Relaxed structures: Au3Ag2Zn2

In Au3Ag2Zn2, one Zn atom in 8 was replaced by Mg, Al or Cu. All runs used one cell of 28 atoms, in which the atoms and the lattice relaxed.

Au3Ag2Zn2 (C2/m), relaxed in PBEsol:
{"group": "C2/m", "cell": {"a": 8.884, "b": 4.025, "c": 6.397, "beta": 100.67}, "sites": [["Ag", "4i", 0.0799, 0.5, 0.7315], ["Au", "2a", 0, 0, 0], ["Au", "4i", 0.1415, 0, 0.4323], ["Zn", "4i", 0.2105, 0.5, 0.1559]]}

Mg substituting for Zn in Au3Ag2Zn2 (C2/m), 1 in 8, relaxed in r2SCAN:
28
Lattice="1.1425 4.0578 -6.3577 1.1425 -4.0578 -6.3577 -9.035 0 0.0878" pbc="T T T"
Zn -0.511 0 -11.65
Ag -3.274 0 -10.96
Au -5.969 0 -9.967
Au 0.413 0 -9.081
Au -4.169 -2.018 -9.03
Au -4.169 2.018 -9.03
Ag -6.873 -2.101 -7.993
Ag -2.311 0 -8.02
Ag -6.873 2.101 -7.993
Zn -0.566 -1.993 -7.342
Mg -5.102 0 -7.286
Zn -0.566 1.993 -7.342
Au -3.353 -2.038 -6.296
Au -7.8 0 -6.283
Au -3.353 2.038 -6.296
Zn -6.187 -2.057 -5.284
Zn -1.711 0 -5.344
Zn -6.187 2.057 -5.284
Ag 0.095 -1.992 -4.661
Ag 0.095 1.992 -4.661
Ag -4.382 0 -4.545
Au -2.592 -2.059 -3.557
Au -2.592 2.059 -3.557
Au -7.089 0 -3.549
Au -0.808 0 -2.791
Ag -3.453 0 -1.649
Zn -6.186 0 -0.949
Au -0.17 0 -0.028

Mg substituting for Zn in Au3Ag2Zn2 (C2/m), 1 in 8, relaxed in PBEsol:
28
Lattice="1.1188 4.027 -6.3125 1.1188 -4.027 -6.3125 -8.9188 0 0.0743" pbc="T T T"
Zn -0.507 0 -11.593
Ag -3.233 0 -10.876
Au -5.901 0 -9.887
Au -4.127 -2.012 -8.975
Au 0.38 0 -9.029
Au -4.127 2.012 -8.975
Ag -6.809 -2.061 -7.963
Ag -2.302 0 -7.973
Ag -6.809 2.061 -7.963
Zn -0.582 -2.003 -7.283
Zn -0.582 2.003 -7.283
Mg -5.054 0 -7.229
Au -3.315 -2.027 -6.258
Au -7.774 0 -6.252
Au -3.315 2.027 -6.258
Zn -6.104 -2.035 -5.263
Zn -1.668 0 -5.317
Zn -6.104 2.035 -5.263
Ag 0.098 -1.996 -4.621
Ag 0.098 1.996 -4.621
Ag -4.321 0 -4.524
Au -2.563 -2.035 -3.537
Au -7.008 0 -3.545
Au -2.563 2.035 -3.537
Au -0.795 0 -2.761
Ag -3.432 0 -1.654
Zn -6.148 0 -0.934
Au -0.085 0 -0.024

Al substituting for Zn in Au3Ag2Zn2 (C2/m), 1 in 8, relaxed in r2SCAN:
28
Lattice="1.1048 4.082 -6.328 1.1048 -4.082 -6.328 -8.9692 0 0.0455" pbc="T T T"
Zn -0.548 0 -11.636
Ag -3.268 0 -10.944
Au -5.994 0 -9.894
Au -4.176 -2.006 -9.025
Au 0.31 0 -9.021
Au -4.176 2.006 -9.025
Ag -6.879 -2.081 -8.012
Ag -2.323 0 -7.98
Ag -6.879 2.081 -8.012
Al -5.065 0 -7.354
Zn -0.608 -2.033 -7.322
Zn -0.608 2.033 -7.322
Au -3.464 -1.995 -6.303
Au -7.599 0 -6.281
Au -3.464 1.995 -6.303
Zn -6.15 -2.084 -5.28
Zn -1.69 0 -5.311
Zn -6.15 2.084 -5.28
Ag 0.093 -1.988 -4.675
Ag 0.093 1.988 -4.675
Ag -4.405 0 -4.532
Au -2.573 -2.057 -3.598
Au -2.573 2.057 -3.598
Au -7.066 0 -3.51
Au -0.834 0 -2.736
Ag -3.493 0 -1.634
Zn -6.199 0 -0.956
Au -0.054 0 0

Al substituting for Zn in Au3Ag2Zn2 (C2/m), 1 in 8, relaxed in PBEsol:
28
Lattice="1.0908 4.0446 -6.2826 1.0908 -4.0446 -6.2826 -8.8685 0 0.043" pbc="T T T"
Zn -0.546 0 -11.567
Ag -3.234 0 -10.863
Au -5.915 0 -9.818
Au -4.131 -2.002 -8.961
Au 0.3 0 -8.981
Au -4.131 2.002 -8.961
Ag -6.8 -2.042 -7.947
Ag -2.319 0 -7.947
Ag -6.8 2.042 -7.947
Zn -0.612 -2.018 -7.257
Al -5.024 0 -7.281
Zn -0.612 2.018 -7.257
Au -3.385 -1.989 -6.259
Au -3.385 1.989 -6.259
Au -7.65 0 -6.242
Zn -6.08 -2.043 -5.252
Zn -1.632 0 -5.288
Zn -6.08 2.043 -5.252
Ag 0.098 -2 -4.613
Ag 0.098 2 -4.613
Ag -4.348 0 -4.531
Au -2.552 -2.025 -3.565
Au -2.552 2.025 -3.565
Au -6.992 0 -3.506
Au -0.81 0 -2.707
Ag -3.456 0 -1.644
Zn -6.14 0 -0.946
Au -0.017 0 -0.001

Cu substituting for Zn in Au3Ag2Zn2 (C2/m), 1 in 8, relaxed in r2SCAN:
28
Lattice="1.1502 3.9963 -6.3822 1.1502 -3.9963 -6.3822 -9.0234 0 0.0994" pbc="T T T"
Au -6.646 0 -12.663
Zn -0.539 0 -11.729
Ag -3.283 0 -10.987
Au -5.939 0 -9.923
Au -4.142 -1.994 -9.061
Au 0.375 0 -9.123
Au -4.142 1.994 -9.061
Ag -6.808 -1.975 -8.012
Ag -2.336 0 -8.035
Ag -6.808 1.975 -8.012
Zn -0.543 -2.008 -7.364
Zn -0.543 2.008 -7.364
Cu -5.098 0 -7.253
Au 1.119 0 -6.386
Au -3.385 -1.998 -6.328
Au -3.385 1.998 -6.328
Zn -1.666 0 -5.353
Zn -6.131 -1.949 -5.35
Zn -6.131 1.949 -5.35
Ag 0.092 -2.017 -4.678
Ag 0.092 2.017 -4.678
Ag -4.402 0 -4.595
Au -2.59 -1.998 -3.586
Au -7.105 0 -3.563
Au -2.59 1.998 -3.586
Au -0.762 0 -2.728
Ag -3.454 0 -1.655
Zn -6.22 0 -0.941

Cu substituting for Zn in Au3Ag2Zn2 (C2/m), 1 in 8, relaxed in PBEsol:
28
Lattice="1.1242 4.0036 -6.3201 1.1242 -4.0036 -6.3201 -8.8486 0 0.0932" pbc="T T T"
Au -6.559 0 -12.539
Zn -0.5 0 -11.633
Ag -3.203 0 -10.888
Au -5.828 0 -9.82
Au -4.072 -1.995 -8.985
Au 0.358 0 -9.036
Au -4.072 1.995 -8.985
Ag -2.315 0 -7.974
Ag -6.704 -1.987 -7.935
Ag -6.704 1.987 -7.935
Zn -0.563 -2.006 -7.281
Zn -0.563 2.006 -7.281
Cu -5.016 0 -7.186
Au -3.312 -1.999 -6.275
Au 1.104 0 -6.322
Au -3.312 1.999 -6.275
Zn -6.004 -1.959 -5.305
Zn -1.614 0 -5.313
Zn -6.004 1.959 -5.305
Ag 0.112 -2.012 -4.617
Ag -4.3 0 -4.554
Ag 0.112 2.012 -4.617
Au -2.537 -2.003 -3.554
Au -2.537 2.003 -3.554
Au -6.962 0 -3.521
Au -0.757 0 -2.706
Ag -3.414 0 -1.658
Zn -6.116 0 -0.924
